Crystal record: LiLaAg2P2 (P-3m1)

The starting structure is a calculated one, made by putting other elements into a structure from the Materials Project or the Crystallography Open Database and relaxing it with the learned potential PET-OMat.

PBEsol: plane-wave DFT (GPAW), gave the structure
HSE06: hybrid DFT (VASP), at the PBEsol geometry
PET-OMAD-S: machine-learned potential, relaxed for itself
r2SCAN: meta-GGA DFT (VASP), at the PBEsol geometry

Computing times, on virtual CPUs of a shared Intel Xeon server
Method | k-points | One run
PBEsol (GPAW) | 7×7×4 | 3.5 min on 2 CPUs
r2SCAN (VASP) | 7×7×4 | not given
mTASK (VASP) | 7×7×4 | not given
sX-LDA (VASP) | 4×4×2 | not given
HSE06 (VASP) | 4×4×3 | not given
PET-OMAD-S | n/a | under 1 s on 1 CPU
One run is the wall time to compute the 6-atom cell from scratch, at fixed geometry with those k-points, plus any analysis of its bands, orbitals and charges, which differs between methods. Semilocal runs correct the energies, forces and stresses of HSE06 (VASP) for a coarse k-mesh, and a single run's time leaves them out.

The formation energy's elemental references include orthorhombic P. The HSE06 k-mesh is coarse, which can put its gap about 0.1 eV off.

The crystal is trigonal (P-3m1). Its primitive cell in extended XYZ format, in Å:
6
Lattice="4.2615 0 0 -2.1307 3.6906 0 0 0 6.9172" pbc="T T T"
Li 0 0 0
P 0 2.46 5.182
P 2.131 1.23 1.736
Ag 0 2.46 1.088
Ag 2.131 1.23 5.829
La 0 0 3.459

At 0 K, PBEsol finds no imaginary vibration at the zone centre.

Band gap (eV): PBEsol gives 0.04, HSE06 gives 0.41, r2SCAN gives 0.30
Formation energy (eV/atom): PBEsol gives −0.754, PET-OMAD-S gives −0.746
Volume per atom (Å³): PBEsol gives 18.13, PET-OMAD-S gives 18.08
Bulk modulus (GPa): PBEsol gives 88, PET-OMAD-S gives 78
Harmonic-mean electron mass (m_e): HSE06 gives 0.187, r2SCAN gives 0.213
Harmonic-mean hole mass (m_e): HSE06 gives 0.20, r2SCAN gives 0.23
Shear modulus (GPa): PBEsol gives 38, PET-OMAD-S gives 24
Debye temperature from elasticity (K): PBEsol gives 306, PET-OMAD-S gives 245
Highest TO phonon at Γ (cm⁻¹): PBEsol gives 333, PET-OMAD-S gives 295